Relaxed structures: Co2P

One point defect at a time was put into strained Co2P: P vacancy; Co vacancy. The perfect cell has 24 atoms. Its lattice was held, and the atoms relaxed.

Co2P (I4/mmm), under +1.5% of biaxial strain in the (001) plane, relaxed in PBEsol (VASP):
{"group": "I4/mmm", "cell": {"a": 3.657, "c": 5.053}, "sites": [["Co", "4d", 0, 0.5, 0.25], ["P", "2a", 0, 0, 0]]}

Co2P (I4/mmm), under +1.5% of biaxial strain in the (001) plane, relaxed in LDA (our DFT code):
{"group": "I4/mmm", "cell": {"a": 3.657, "c": 4.986}, "sites": [["Co", "4d", 0, 0.5, 0.25], ["P", "2a", 0, 0, 0]]}

Co2P (I4/mmm), under +1.5% of biaxial strain in the (001) plane, relaxed in r2SCAN+rVV10 (our DFT code):
{"group": "I4/mmm", "cell": {"a": 3.657, "c": 5.054}, "sites": [["Co", "4d", 0, 0.5, 0.25], ["P", "2a", 0, 0, 0]]}

A neutral P vacancy in Co2P (I4/mmm), under +1.5% of biaxial strain in the (001) plane, 24-atom cell, spin-polarized, relaxed in PBEsol (VASP):
{"group": "I4/mmm", "cell": {"a": 7.314, "c": 10.106}, "sites": [["Co", "16n", 0, 0.2438, 0.1212], ["Co", "16n", 0, 0.2504, 0.3745], ["P", "2b", 0, 0, 0.5], ["P", "4c", 0, 0.5, 0], ["P", "8f", 0.25, 0.25, 0.25]]}

A neutral P vacancy in Co2P (I4/mmm), under +1.5% of biaxial strain in the (001) plane, 24-atom cell, spin-polarized, relaxed in LDA (our DFT code):
{"group": "I4/mmm", "cell": {"a": 7.314, "c": 9.972}, "sites": [["Co", "16n", 0, 0.2452, 0.1215], ["Co", "16n", 0, 0.2501, 0.3745], ["P", "2b", 0, 0, 0.5], ["P", "4c", 0, 0.5, 0], ["P", "8f", 0.25, 0.25, 0.25]]}

A neutral P vacancy in Co2P (I4/mmm), under +1.5% of biaxial strain in the (001) plane, 24-atom cell, spin-polarized, relaxed in r2SCAN+rVV10 (our DFT code) (doubtful):
{"group": "I4/mmm", "cell": {"a": 7.314, "c": 10.108}, "sites": [["Co", "16n", 0, 0.2355, 0.1163], ["Co", "16n", 0, 0.2513, 0.3738], ["P", "2b", 0, 0, 0.5], ["P", "4c", 0, 0.5, 0], ["P", "8f", 0.25, 0.25, 0.25]]}

A neutral Co vacancy in Co2P (I4/mmm), under +1.5% of biaxial strain in the (001) plane, 24-atom cell, relaxed in PBEsol (VASP):
{"group": "I-4m2", "cell": {"a": 7.314, "c": 10.106}, "sites": [["Co", "2b", 0, 0, 0.5], ["Co", "2c", 0, 0.5, 0.25], ["Co", "2d", 0, 0.5, 0.75], ["Co", "4e", 0, 0, 0.2449], ["Co", "4f", 0, 0.5, 0.5008], ["Co", "8g", 0.2477, 0.2477, 0], ["Co", "8h", 0.25, 0.25, 0.75], ["P", "8i", 0, 0.2489, 0.6252], ["P", "8i", 0, 0.2534, 0.1257]]}

A neutral Co vacancy in Co2P (I4/mmm), under +1.5% of biaxial strain in the (001) plane, 24-atom cell, relaxed in LDA (our DFT code):
{"group": "I-4m2", "cell": {"a": 7.314, "c": 9.972}, "sites": [["Co", "2b", 0, 0, 0.5], ["Co", "2c", 0, 0.5, 0.25], ["Co", "2d", 0, 0.5, 0.75], ["Co", "4e", 0, 0, 0.2441], ["Co", "4f", 0, 0.5, 0.501], ["Co", "8g", 0.2483, 0.2483, 0], ["Co", "8h", 0.25, 0.25, 0.25], ["P", "8i", 0, 0.2487, 0.6255], ["P", "8i", 0, 0.2541, 0.1256]]}

A neutral Co vacancy in Co2P (I4/mmm), under +1.5% of biaxial strain in the (001) plane, 24-atom cell, relaxed in r2SCAN+rVV10 (our DFT code):
{"group": "I-4m2", "cell": {"a": 7.314, "c": 10.108}, "sites": [["Co", "2b", 0, 0, 0.5], ["Co", "2c", 0, 0.5, 0.25], ["Co", "2d", 0, 0.5, 0.75], ["Co", "4e", 0, 0, 0.2452], ["Co", "4f", 0, 0.5, 0.5008], ["Co", "8g", 0.2478, 0.2478, 0], ["Co", "8h", 0.2499, 0.2501, 0.75], ["P", "8i", 0, 0.2493, 0.6253], ["P", "8i", 0, 0.254, 0.126]]}
